Crystal record: MnPdCo3Ni3 (Amm2)

MnPdCo3Ni3 was modelled from MnFeCo3Ni3 (Amm2; itself made from MnNi3 by substitution) by replacing Fe by Pd.

We optimised the atoms and lattice with plane-wave PBEsol in VASP, keeping the symmetry. We then ran r2SCAN (VASP) on the result. For comparison we relaxed it with the machine-learned potential PET-OMat-S.

Computing times, on virtual CPUs of a shared AMD EPYC server
Method | k-points | One run
PBEsol (VASP) | 10×7×7 | 2.6 min on 12 CPUs
r2SCAN (VASP) | 10×7×7 | 8.9 min on 12 CPUs
PET-OMat-S | n/a | under 1 s on 1 CPU
One run is the wall time to compute the 8-atom cell from scratch, at fixed geometry with those k-points, plus any analysis of its bands, orbitals and charges, which differs between methods.

The formation energy's elemental references include antiferromagnetic fcc Mn. The density of states is a broadened average over interpolated bands, and can be 20% or more from the value at the Fermi level itself. Bulk MnPdCo3Ni3 was computed with parallel spins. At its relaxed geometry under PBEsol, one antiparallel start ends about 20 meV per magnetic atom higher, and no other order was tried.

Formation energy (eV/atom): PBEsol gives 0.055, PET-OMat-S gives 0.021
Spin moment per atom (μB): PBEsol gives 1.27, r2SCAN gives 1.44
Volume per atom (Å³): PBEsol gives 11.21, PET-OMat-S gives 11.70
Bulk modulus (GPa): PET-OMat-S gives 173
Density of states at E_F (states/eV per atom): PBEsol gives 1.27, r2SCAN gives 0.75

It has no band gap in PBEsol, and the states at the Fermi level are mainly Co d and Ni d.

At 0 K, PET-OMat-S finds no imaginary vibration in a supercell of 64 atoms. In PBEsol it is unstable against its elements.

Orthorhombic, Amm2 (No. 38), with a = 3.558 Å, b = 6.978 Å, c = 7.226 Å
Mn 2a (0, 0, 0.506)
Pd 2a (0, 0, 0.997)
Co 4d (0, 0.242, 0.253), 2b (1/2, 0, 0.246)
Ni 2b (1/2, 0, 0.747), 4e (1/2, 0.244, 0.499)